Relaxed structures: Si7C

In Si7C, every C atom was replaced by Ge or Sn. Each began in the structure of Si7C, and the atoms and the lattice relaxed within its symmetry.

Si7C (P-43m), relaxed in SCAN (GPAW):
{"group": "P-43m", "cell": {"a": 5.167}, "sites": [["C", "1b", 0.5, 0.5, 0.5], ["Si", "3d", 0, 0, 0.5], ["Si", "4e", 0.2748, 0.2748, 0.7252]]}

SnSi7 (P-43m), relaxed in SCAN (GPAW):
{"group": "P-43m", "cell": {"a": 5.569}, "sites": [["Si", "3d", 0, 0, 0.5], ["Si", "4e", 0.2384, 0.2384, 0.7616], ["Sn", "1b", 0.5, 0.5, 0.5]]}
